Relaxed structures: ZrTa5C6

In ZrTa5C6, every Ta atom was replaced by Al, Nb or Hf. Each began in the structure of ZrTa5C6, and the atoms and the lattice relaxed within its symmetry.

ZrTa5C6 (C2/m), relaxed in r2SCAN (VASP):
{"group": "C2/m", "cell": {"a": 10.062, "b": 4.504, "c": 6.368, "beta": 108.39}, "sites": [["C", "2b", 0, 0.5, 0], ["C", "2d", 0, 0.5, 0.5], ["C", "4i", 0.1694, 0, 0.8394], ["C", "4i", 0.1696, 0, 0.33], ["Ta", "2a", 0, 0, 0], ["Ta", "4i", 0.1656, 0.5, 0.8334], ["Ta", "4i", 0.1667, 0.5, 0.3324], ["Zr", "2c", 0, 0, 0.5]]}

ZrTa5C6 (C2/m), relaxed in PW91 (SIESTA):
{"group": "C2/m", "cell": {"a": 10.086, "b": 4.514, "c": 6.382, "beta": 108.42}, "sites": [["C", "2b", 0, 0.5, 0], ["C", "2d", 0, 0.5, 0.5], ["C", "4i", 0.1693, 0, 0.8394], ["C", "4i", 0.1696, 0, 0.33], ["Ta", "2a", 0, 0, 0], ["Ta", "4i", 0.1654, 0.5, 0.8332], ["Ta", "4i", 0.1668, 0.5, 0.3327], ["Zr", "2c", 0, 0, 0.5]]}

ZrAl5C6 (C2/m), relaxed in PBE (VASP):
{"group": "C2/m", "cell": {"a": 9.658, "b": 4.431, "c": 6.171, "beta": 108.4}, "sites": [["Al", "2a", 0, 0, 0], ["Al", "4i", 0.1634, 0.5, 0.8357], ["Al", "4i", 0.1644, 0.5, 0.3274], ["C", "2b", 0, 0.5, 0], ["C", "2d", 0, 0.5, 0.5], ["C", "4i", 0.1719, 0, 0.3253], ["C", "4i", 0.1729, 0, 0.8459], ["Zr", "2c", 0, 0, 0.5]]}

ZrAl5C6 (C2/m), relaxed in PW91 (SIESTA):
{"group": "C2/m", "cell": {"a": 9.701, "b": 4.444, "c": 6.202, "beta": 108.41}, "sites": [["Al", "2a", 0, 0, 0], ["Al", "4i", 0.1639, 0.5, 0.8359], ["Al", "4i", 0.1643, 0.5, 0.3272], ["C", "2b", 0, 0.5, 0], ["C", "2d", 0, 0.5, 0.5], ["C", "4i", 0.1715, 0, 0.326], ["C", "4i", 0.1724, 0, 0.8449], ["Zr", "2c", 0, 0, 0.5]]}

ZrNb5C6 (C2/m), relaxed in PBE (VASP):
{"group": "C2/m", "cell": {"a": 10.092, "b": 4.52, "c": 6.389, "beta": 108.44}, "sites": [["C", "2b", 0, 0.5, 0], ["C", "2d", 0, 0.5, 0.5], ["C", "4i", 0.1688, 0, 0.8383], ["C", "4i", 0.169, 0, 0.3304], ["Nb", "2a", 0, 0, 0], ["Nb", "4i", 0.1663, 0.5, 0.3316], ["Nb", "4i", 0.1665, 0.5, 0.8341], ["Zr", "2c", 0, 0, 0.5]]}

ZrNb5C6 (C2/m), relaxed in PW91 (SIESTA):
{"group": "C2/m", "cell": {"a": 10.113, "b": 4.528, "c": 6.402, "beta": 108.44}, "sites": [["C", "2b", 0, 0.5, 0], ["C", "2d", 0, 0.5, 0.5], ["C", "4i", 0.1687, 0, 0.8381], ["C", "4i", 0.1688, 0, 0.3306], ["Nb", "2a", 0, 0, 0], ["Nb", "4i", 0.1663, 0.5, 0.3316], ["Nb", "4i", 0.1666, 0.5, 0.8341], ["Zr", "2c", 0, 0, 0.5]]}

ZrHf5C6 (C2/m), relaxed in r2SCAN (VASP):
{"group": "C2/m", "cell": {"a": 10.392, "b": 4.646, "c": 6.573, "beta": 108.43}, "sites": [["C", "2b", 0, 0.5, 0], ["C", "2d", 0, 0.5, 0.5], ["C", "4i", 0.1676, 0, 0.8355], ["C", "4i", 0.1678, 0, 0.3322], ["Hf", "2a", 0, 0, 0], ["Hf", "4i", 0.1665, 0.5, 0.8337], ["Hf", "4i", 0.1668, 0.5, 0.3329], ["Zr", "2c", 0, 0, 0.5]]}

ZrHf5C6 (C2/m), relaxed in PBE (VASP):
{"group": "C2/m", "cell": {"a": 10.415, "b": 4.656, "c": 6.589, "beta": 108.43}, "sites": [["C", "2b", 0, 0.5, 0], ["C", "2d", 0, 0.5, 0.5], ["C", "4i", 0.1675, 0, 0.8351], ["C", "4i", 0.1676, 0, 0.3324], ["Hf", "2a", 0, 0, 0], ["Hf", "4i", 0.1665, 0.5, 0.8336], ["Hf", "4i", 0.1668, 0.5, 0.333], ["Zr", "2c", 0, 0, 0.5]]}

ZrHf5C6 (C2/m), relaxed in PW91 (SIESTA):
{"group": "C2/m", "cell": {"a": 10.426, "b": 4.662, "c": 6.597, "beta": 108.44}, "sites": [["C", "2b", 0, 0.5, 0], ["C", "2d", 0, 0.5, 0.5], ["C", "4i", 0.1674, 0, 0.835], ["C", "4i", 0.1676, 0, 0.3325], ["Hf", "2a", 0, 0, 0], ["Hf", "4i", 0.1664, 0.5, 0.8336], ["Hf", "4i", 0.1668, 0.5, 0.333], ["Zr", "2c", 0, 0, 0.5]]}

ZrHf5C6 (C2/m), held on the lattice of ZrTa5C6, relaxed in r2SCAN (VASP):
{"group": "C2/m", "cell": {"a": 10.062, "b": 4.504, "c": 6.368, "beta": 108.39}, "sites": [["C", "2b", 0, 0.5, 0], ["C", "2d", 0, 0.5, 0.5], ["C", "4i", 0.1675, 0, 0.8353], ["C", "4i", 0.1678, 0, 0.3323], ["Hf", "2a", 0, 0, 0], ["Hf", "4i", 0.1664, 0.5, 0.8336], ["Hf", "4i", 0.1668, 0.5, 0.333], ["Zr", "2c", 0, 0, 0.5]]}

ZrHf5C6 (C2/m), held on the lattice of ZrTa5C6, relaxed in PBE (VASP):
{"group": "C2/m", "cell": {"a": 10.083, "b": 4.513, "c": 6.38, "beta": 108.39}, "sites": [["C", "2b", 0, 0.5, 0], ["C", "2d", 0, 0.5, 0.5], ["C", "4i", 0.1674, 0, 0.835], ["C", "4i", 0.1676, 0, 0.3325], ["Hf", "2a", 0, 0, 0], ["Hf", "4i", 0.1664, 0.5, 0.8336], ["Hf", "4i", 0.1668, 0.5, 0.3331], ["Zr", "2c", 0, 0, 0.5]]}

ZrHf5C6 (C2/m), held on the lattice of ZrTa5C6, relaxed in PW91 (SIESTA):
{"group": "C2/m", "cell": {"a": 10.086, "b": 4.514, "c": 6.382, "beta": 108.42}, "sites": [["C", "2b", 0, 0.5, 0], ["C", "2d", 0, 0.5, 0.5], ["C", "4i", 0.1673, 0, 0.8348], ["C", "4i", 0.1675, 0, 0.3326], ["Hf", "2a", 0, 0, 0], ["Hf", "4i", 0.1664, 0.5, 0.8335], ["Hf", "4i", 0.1668, 0.5, 0.3331], ["Zr", "2c", 0, 0, 0.5]]}
